Relaxed structures: CeIr2B2C

In CeIr2B2C, a fraction x of the Ir atoms was replaced by Co. Every composition used one cell of 12 atoms with 4 of these sites, and the atoms and the lattice relaxed.

CeIr2B2C (I4/mmm), relaxed in r2SCAN (VASP):
{"group": "I4/mmm", "cell": {"a": 3.852, "c": 10.3}, "sites": [["B", "4e", 0, 0, 0.3527], ["C", "2b", 0, 0, 0.5], ["Ce", "2a", 0, 0, 0], ["Ir", "4d", 0, 0.5, 0.25]]}

CeIr2B2C (I4/mmm), relaxed in PBEsol (VASP):
{"group": "I4/mmm", "cell": {"a": 3.815, "c": 10.311}, "sites": [["B", "4e", 0, 0, 0.3532], ["C", "2b", 0, 0, 0.5], ["Ce", "2a", 0, 0, 0], ["Ir", "4d", 0, 0.5, 0.25]]}

CeIr2B2C (I4/mmm), relaxed in SG4 (VASP):
{"group": "I4/mmm", "cell": {"a": 3.808, "c": 10.311}, "sites": [["B", "4e", 0, 0, 0.3535], ["C", "2b", 0, 0, 0.5], ["Ce", "2a", 0, 0, 0], ["Ir", "4d", 0, 0.5, 0.25]]}

Ce2CoIr3B4C2 (C222), relaxed in PBEsol (VASP):
{"group": "C222", "cell": {"a": 5.303, "b": 10.3, "c": 5.304}, "sites": [["B", "8l", 0.2445, 0.1028, 0.2569], ["C", "4k", 0.25, 0.25, 0.2569], ["Ce", "4k", 0.25, 0.25, 0.751], ["Co", "2d", 0, 0, 0.5], ["Ir", "2a", 0, 0, 0], ["Ir", "2b", 0, 0.5, 0], ["Ir", "2c", 0, 0.5, 0.5]]}

Ce2CoIr3B4C2 (C222), relaxed in SG4 (VASP):
{"group": "C222", "cell": {"a": 5.294, "b": 10.297, "c": 5.295}, "sites": [["B", "8l", 0.2446, 0.1031, 0.2568], ["C", "4k", 0.25, 0.25, 0.2566], ["Ce", "4k", 0.25, 0.25, 0.7509], ["Co", "2d", 0, 0, 0.5], ["Ir", "2a", 0, 0, 0], ["Ir", "2b", 0, 0.5, 0], ["Ir", "2c", 0, 0.5, 0.5]]}

CeCoIrB2C (F222), relaxed in r2SCAN (VASP):
{"group": "F222", "cell": {"a": 5.227, "b": 5.228, "c": 10.375}, "sites": [["B", "8g", 0, 0, 0.3529], ["C", "4b", 0, 0, 0.5], ["Ce", "4a", 0, 0, 0], ["Co", "4d", 0.25, 0.25, 0.75], ["Ir", "4c", 0.25, 0.25, 0.25]]}

CeCoIrB2C (F222), relaxed in PBEsol (VASP):
{"group": "F222", "cell": {"a": 5.181, "b": 5.182, "c": 10.366}, "sites": [["B", "8g", 0, 0, 0.3534], ["C", "4b", 0, 0, 0.5], ["Ce", "4a", 0, 0, 0], ["Co", "4d", 0.25, 0.25, 0.75], ["Ir", "4c", 0.25, 0.25, 0.25]]}

CeCoIrB2C (F222), relaxed in SG4 (VASP):
{"group": "F222", "cell": {"a": 5.173, "b": 5.174, "c": 10.361}, "sites": [["B", "8g", 0, 0, 0.3536], ["C", "4b", 0, 0, 0.5], ["Ce", "4a", 0, 0, 0], ["Co", "4d", 0.25, 0.25, 0.75], ["Ir", "4c", 0.25, 0.25, 0.25]]}

Ce2Co3IrB4C2 (C222), relaxed in PBEsol (VASP):
{"group": "C222", "cell": {"a": 5.13, "b": 10.149, "c": 5.132}, "sites": [["B", "8l", 0.2433, 0.1003, 0.2412], ["C", "4k", 0.25, 0.25, 0.2422], ["Ce", "4k", 0.25, 0.25, 0.7482], ["Co", "2a", 0, 0, 0], ["Co", "2b", 0, 0.5, 0], ["Co", "2d", 0, 0, 0.5], ["Ir", "2c", 0, 0.5, 0.5]]}

Ce2Co3IrB4C2 (C222), relaxed in SG4 (VASP):
{"group": "C222", "cell": {"a": 5.123, "b": 10.141, "c": 5.125}, "sites": [["B", "8l", 0.2433, 0.1005, 0.2413], ["C", "4k", 0.25, 0.25, 0.2425], ["Ce", "4k", 0.25, 0.25, 0.7484], ["Co", "2a", 0, 0, 0], ["Co", "2b", 0, 0.5, 0], ["Co", "2d", 0, 0, 0.5], ["Ir", "2c", 0, 0.5, 0.5]]}

CeCo2B2C (I4/mmm), relaxed in r2SCAN (VASP):
{"group": "I4/mmm", "cell": {"a": 3.612, "c": 9.971}, "sites": [["B", "4e", 0, 0, 0.347], ["C", "2b", 0, 0, 0.5], ["Ce", "2a", 0, 0, 0], ["Co", "4d", 0, 0.5, 0.25]]}

CeCo2B2C (I4/mmm), relaxed in PBEsol (VASP):
{"group": "I4/mmm", "cell": {"a": 3.587, "c": 9.936}, "sites": [["B", "4e", 0, 0, 0.3472], ["C", "2b", 0, 0, 0.5], ["Ce", "2a", 0, 0, 0], ["Co", "4d", 0, 0.5, 0.25]]}

CeCo2B2C (I4/mmm), relaxed in SG4 (VASP):
{"group": "I4/mmm", "cell": {"a": 3.583, "c": 9.924}, "sites": [["B", "4e", 0, 0, 0.3474], ["C", "2b", 0, 0, 0.5], ["Ce", "2a", 0, 0, 0], ["Co", "4d", 0, 0.5, 0.25]]}
